Relaxed structures: In8N3As5

One point defect at a time was put into In8N3As5: In-on-As antisite (site 2 of 3); In vacancy (site 2 of 5); In vacancy (site 5 of 5). The perfect cell has 32 atoms. Its lattice was held, and the atoms relaxed.

A neutral In-on-As antisite (site 2 of 3) in In8N3As5 (Pmm2), 32-atom cell, relaxed in r2SCAN:
32
Lattice="-4.0118 0 5.6309 4.0118 0 5.6309 0 16.2166 0" pbc="T T T"
As -2.006 2.251 2.825
As -2.006 6.109 2.844
As -2.006 10.073 2.846
As -2.006 13.97 2.834
In 0.007 2.469 4.421
In 0.025 13.794 4.408
In 0.023 6.171 4.457
In -0.005 10.005 4.597
As 0.019 0.014 5.576
N 0.011 4.295 5.64
N 4.001 4.295 5.64
N 0.03 8.032 5.643
N 3.982 8.032 5.643
N 0.025 11.983 5.636
N 3.986 11.983 5.636
In -2.006 8.082 6.507
In -2.006 12.031 6.52
In 2.006 4.186 6.726
In -2.006 4.254 6.709
In 2.006 12.036 6.738
In 2.006 8.078 6.786
In 2.006 -0.001 7.225
In -2.006 16.192 7.179
As -2.006 2.277 8.422
As -2.006 6.286 8.426
In -2.006 10.035 8.443
As -2.006 13.862 8.403
In -0.025 13.794 10.039
In -0.007 2.469 10.051
In -0.023 6.171 10.087
In 0.005 10.005 10.228
As -0.019 0.014 11.207

A neutral In-on-As antisite (site 2 of 3) in In8N3As5 (Pmm2), 32-atom cell, relaxed in PBEsol:
32
Lattice="-3.9834 0 5.6208 3.9834 0 5.6208 0 16.1784 0" pbc="T T T"
As -1.992 2.243 2.812
As -1.992 6.09 2.846
As -1.992 10.048 2.843
As -1.992 13.932 2.823
In 0.01 2.478 4.42
In 0.031 13.751 4.406
In 0.027 6.16 4.453
In -0.002 9.974 4.6
As 0.023 0.018 5.542
N 0.013 4.291 5.634
N 3.971 4.291 5.634
N 0.037 8.009 5.638
N 3.946 8.009 5.638
N 0.032 11.951 5.626
N 3.951 11.951 5.626
In -1.992 8.062 6.494
In -1.992 11.991 6.512
In 1.992 4.182 6.715
In -1.992 4.258 6.695
In 1.992 11.997 6.726
In 1.992 8.056 6.783
In -1.992 16.159 7.169
In 1.992 16.173 7.223
As -1.992 2.275 8.393
As -1.992 6.275 8.408
In -1.992 10.006 8.421
As -1.992 13.841 8.369
In -0.01 2.478 10.04
In -0.031 13.751 10.026
In -0.027 6.16 10.074
In 0.002 9.974 10.221
As -0.023 0.018 11.163

A neutral In-on-As antisite (site 2 of 3) in In8N3As5 (Pmm2), 32-atom cell, relaxed in r2SCAN+D3(BJ):
32
Lattice="-3.9931 0 5.6027 3.9931 0 5.6027 0 16.1592 0" pbc="T T T"
As -1.997 2.244 2.812
As -1.997 6.086 2.834
As -1.997 10.037 2.837
As -1.997 13.918 2.823
In 0.009 2.458 4.402
In 0.026 6.149 4.435
In 0.029 13.749 4.389
In 0.001 9.969 4.574
As 0.021 0.015 5.544
N 0.013 4.28 5.614
N 3.981 4.28 5.614
N 0.035 8.003 5.616
N 3.958 8.003 5.616
N 0.03 11.941 5.608
N 3.963 11.941 5.608
In -1.997 8.056 6.47
In -1.997 11.986 6.48
In -1.997 4.241 6.673
In 1.997 4.171 6.694
In 1.997 11.992 6.706
In 1.997 8.05 6.755
In -1.997 16.135 7.145
In 1.997 16.157 7.197
As -1.997 2.27 8.374
As -1.997 6.265 8.378
In -1.997 10.003 8.392
As -1.997 13.812 8.352
In -0.009 2.458 10.005
In -0.026 6.149 10.037
In -0.029 13.749 9.991
In -0.001 9.969 10.177
As -0.021 0.015 11.147

A neutral In vacancy (site 2 of 5) in In8N3As5 (Pmm2), 32-atom cell, spin-polarized, relaxed in r2SCAN (doubtful: the result may have an error that comes from the set-up or the analysis):
31
Lattice="-4.0118 0 5.6309 4.0118 0 5.6309 0 16.2166 0" pbc="T T T"
As -1.641 6.135 2.921
As 1.641 6.135 2.921
In 0 2.319 4.421
In 0 13.755 4.391
In 0 10.109 4.461
N 0 11.973 5.63
As 0 16.142 5.579
N 0 3.918 5.862
N 0 8.463 5.892
In -2.067 4.305 6.705
In 2.067 4.305 6.705
In -2.01 12.01 6.702
In 2.01 12.01 6.702
In -2.076 8.012 6.755
In 2.076 8.012 6.755
In -2.026 0.019 7.201
In 2.026 0.019 7.201
As -2.017 2.283 8.399
As 2.017 2.283 8.399
As -2.01 10.055 8.413
As 2.01 10.055 8.413
As -2.006 13.966 8.409
As 2.006 13.966 8.409
In 0 6.217 9.901
In 0 2.486 10.009
In 0 13.736 10.028
In 0 9.999 10.083
As 0 0.002 11.152
N 0 4.325 11.171
N 0 8.093 11.189
N 0 11.913 11.242

A neutral In vacancy (site 2 of 5) in In8N3As5 (Pmm2), 32-atom cell, spin-polarized, relaxed in PBEsol (doubtful):
31
Lattice="-3.9834 0 5.6208 3.9834 0 5.6208 0 16.1784 0" pbc="T T T"
As -1.936 2.35 2.763
As 1.936 2.35 2.763
As -1.945 9.948 2.796
As 1.945 9.948 2.796
As -1.471 6.153 2.972
As 1.471 6.153 2.972
In 0 13.687 4.43
In 0 2.458 4.503
In 0 9.973 4.546
As 0 16.133 5.544
N 0 11.906 5.647
N 0 4.069 5.826
N 0 8.311 5.829
In -1.984 4.399 6.64
In 1.984 4.399 6.64
In -1.963 7.924 6.655
In 1.963 7.924 6.655
In -1.996 11.914 6.697
In 1.996 11.914 6.697
In -2.015 0.049 7.213
In 2.015 0.049 7.213
As -2.005 13.908 8.392
As 2.005 13.908 8.392
In 0 6.221 9.866
In 0 2.54 9.976
In 0 13.669 10.02
In 0 9.938 10.061
As 0 0.01 11.093
N 0 4.357 11.143
N 0 8.052 11.163
N 0 11.849 11.22

A neutral In vacancy (site 2 of 5) in In8N3As5 (Pmm2), 32-atom cell, spin-polarized, relaxed in r2SCAN+D3(BJ) (doubtful: the result may have an error that comes from the set-up or the analysis):
31
Lattice="-3.9931 0 5.6027 3.9931 0 5.6027 0 16.1592 0" pbc="T T T"
As -1.608 6.115 2.933
As 1.608 6.115 2.933
In 0 2.332 4.398
In 0 10.055 4.441
In 0 13.705 4.369
As 0 16.093 5.538
N 0 11.922 5.599
N 0 3.935 5.83
N 0 8.407 5.861
In -2.058 4.307 6.674
In 2.058 4.307 6.674
In -2.064 7.968 6.722
In 2.064 7.968 6.722
In -2 11.963 6.664
In 2 11.963 6.664
In -2.014 0.022 7.165
In 2.014 0.022 7.165
As -2.005 2.282 8.351
As 2.005 2.282 8.351
As -2 10.012 8.367
As 2 10.012 8.367
As -1.996 13.916 8.361
As 1.996 13.916 8.361
In 0 6.196 9.843
In 0 2.479 9.965
In 0 9.958 10.034
In 0 13.688 9.979
As 0 0.003 11.09
N 0 4.318 11.117
N 0 8.057 11.135
N 0 11.867 11.185

A neutral In vacancy (site 5 of 5) in In8N3As5 (Pmm2), 32-atom cell, relaxed in r2SCAN (doubtful: the result may have an error that comes from the set-up or the analysis):
{"group": "Amm2", "cell": {"a": 16.217, "b": 8.024, "c": 11.262}, "sites": [["As", "4c", 0.14, 0, 0.002], ["As", "4c", 0.1513, 0, 0.4894], ["As", "4c", 0.3783, 0, 0.0137], ["As", "4c", 0.4223, 0, 0.4791], ["As", "4d", 0, 0.2435, 0.7403], ["In", "2a", 0, 0, 0.3829], ["In", "2a", 0, 0, 0.8935], ["In", "2b", 0.5, 0, 0.8618], ["In", "4c", 0.2634, 0, 0.852], ["In", "4c", 0.2801, 0, 0.336], ["In", "8f", 0.158, 0.2454, 0.642], ["In", "8f", 0.3926, 0.2362, 0.6517], ["N", "4e", 0.5, 0.2212, 0.7572], ["N", "8f", 0.2718, 0.242, 0.7491]]}

A neutral In vacancy (site 5 of 5) in In8N3As5 (Pmm2), 32-atom cell, relaxed in PBEsol (doubtful: the result may have an error that comes from the set-up or the analysis):
{"group": "Amm2", "cell": {"a": 16.178, "b": 7.967, "c": 11.242}, "sites": [["As", "4c", 0.1401, 0, 0.0021], ["As", "4c", 0.151, 0, 0.4879], ["As", "4c", 0.3782, 0, 0.0152], ["As", "4c", 0.4224, 0, 0.4775], ["As", "4d", 0, 0.2425, 0.7383], ["In", "2a", 0, 0, 0.3817], ["In", "2a", 0, 0, 0.8936], ["In", "2b", 0.5, 0, 0.8626], ["In", "4c", 0.2638, 0, 0.8524], ["In", "4c", 0.2804, 0, 0.3354], ["In", "8f", 0.1587, 0.2444, 0.6421], ["In", "8f", 0.3931, 0.2339, 0.6522], ["N", "4e", 0.5, 0.2247, 0.7601], ["N", "8f", 0.2722, 0.2413, 0.7491]]}

A neutral In vacancy (site 5 of 5) in In8N3As5 (Pmm2), 32-atom cell, relaxed in r2SCAN+D3(BJ) (doubtful: the result may have an error that comes from the set-up or the analysis):
{"group": "Amm2", "cell": {"a": 16.159, "b": 7.986, "c": 11.205}, "sites": [["As", "4c", 0.14, 0, 0.0021], ["As", "4c", 0.1514, 0, 0.4887], ["As", "4c", 0.3781, 0, 0.0143], ["As", "4c", 0.4223, 0, 0.4779], ["As", "4d", 0, 0.2434, 0.7398], ["In", "2a", 0, 0, 0.3832], ["In", "2a", 0, 0, 0.8938], ["In", "2b", 0.5, 0, 0.8627], ["In", "4c", 0.2634, 0, 0.8521], ["In", "4c", 0.2802, 0, 0.3355], ["In", "8f", 0.1577, 0.245, 0.6423], ["In", "8f", 0.3927, 0.2353, 0.6516], ["N", "4e", 0.5, 0.2225, 0.7583], ["N", "8f", 0.2717, 0.2418, 0.7491]]}
